Relaxed structures: GaAlAs2

Biaxial strain was applied to GaAlAs2 in the (0001) plane. Positive strain is tensile. Indices refer to the conventional cell of the ordered crystal (R3m). On the cubic axes of the simpler crystal in which Al and Ga aren't told apart, (0001) is of the type {111}. The atoms and the rest of the lattice relaxed, so that the only stress is the imposed one.

GaAlAs2 (R3m), -1.5% biaxial strain in the (0001) plane, relaxed in r2SCAN (VASP):
{"group": "R3m", "cell": {"a": 3.952, "c": 19.783}, "sites": [["Al", "3a", 0, 0, 0.4999], ["As", "3a", 0, 0, 0.3758], ["As", "3a", 0, 0, 0.8755], ["Ga", "3a", 0, 0, 0.9994]]}

GaAlAs2 (R3m), -1.5% biaxial strain in the (0001) plane, relaxed in PBEsol (Quantum ESPRESSO):
{"group": "R3m", "cell": {"a": 3.951, "c": 19.796}, "sites": [["Al", "3a", 0, 0, 0.5002], ["As", "3a", 0, 0, 0.1243], ["As", "3a", 0, 0, 0.6243], ["Ga", "3a", 0, 0, 0.0005]]}

GaAlAs2 (R3m), -0.75% biaxial strain in the (0001) plane, relaxed in r2SCAN (VASP):
{"group": "R3m", "cell": {"a": 3.982, "c": 19.714}, "sites": [["Al", "3a", 0, 0, 0.4998], ["As", "3a", 0, 0, 0.1248], ["As", "3a", 0, 0, 0.6245], ["Ga", "3a", 0, 0, 0.0003]]}

GaAlAs2 (R3m), -0.75% biaxial strain in the (0001) plane, relaxed in PBEsol (Quantum ESPRESSO):
{"group": "R3m", "cell": {"a": 3.981, "c": 19.719}, "sites": [["Al", "3a", 0, 0, 0.4999], ["As", "3a", 0, 0, 0.1247], ["As", "3a", 0, 0, 0.6246], ["Ga", "3a", 0, 0, 0.0002]]}

GaAlAs2 (R3m), +0.75% biaxial strain in the (0001) plane, relaxed in r2SCAN (VASP):
{"group": "R3m", "cell": {"a": 4.042, "c": 19.579}, "sites": [["Al", "3a", 0, 0, 0.4993], ["As", "3a", 0, 0, 0.1254], ["As", "3a", 0, 0, 0.6249], ["Ga", "3a", 0, 0, 0.9998]]}

GaAlAs2 (R3m), +0.75% biaxial strain in the (0001) plane, relaxed in PBEsol (Quantum ESPRESSO):
{"group": "R3m", "cell": {"a": 4.041, "c": 19.57}, "sites": [["Al", "3a", 0, 0, 0.4993], ["As", "3a", 0, 0, 0.1253], ["As", "3a", 0, 0, 0.625], ["Ga", "3a", 0, 0, 0.9997]]}

GaAlAs2 (R3m), +1.5% biaxial strain in the (0001) plane, relaxed in r2SCAN (VASP):
{"group": "R3m", "cell": {"a": 4.072, "c": 19.513}, "sites": [["Al", "3a", 0, 0, 0.501], ["As", "3a", 0, 0, 0.3749], ["As", "3a", 0, 0, 0.8743], ["Ga", "3a", 0, 0, 0.0004]]}

GaAlAs2 (R3m), +1.5% biaxial strain in the (0001) plane, relaxed in PBEsol (Quantum ESPRESSO):
{"group": "R3m", "cell": {"a": 4.072, "c": 19.498}, "sites": [["Al", "3a", 0, 0, 0.4991], ["As", "3a", 0, 0, 0.1256], ["As", "3a", 0, 0, 0.6252], ["Ga", "3a", 0, 0, 0.9995]]}

GaAlAs2 (R3m), +1.5% biaxial strain in the (0001) plane, other dimensions held, relaxed in r2SCAN (VASP):
{"group": "R3m", "cell": {"a": 4.072, "c": 19.646}, "sites": [["Al", "3a", 0, 0, 0.5008], ["As", "3a", 0, 0, 0.3751], ["As", "3a", 0, 0, 0.8745], ["Ga", "3a", 0, 0, 0.0002]]}

GaAlAs2 (R3m), +1.5% biaxial strain in the (0001) plane, other dimensions held, relaxed in PBEsol (Quantum ESPRESSO):
{"group": "R3m", "cell": {"a": 4.072, "c": 19.643}, "sites": [["Al", "3a", 0, 0, 0.4993], ["As", "3a", 0, 0, 0.1254], ["As", "3a", 0, 0, 0.6251], ["Ga", "3a", 0, 0, 0.9997]]}
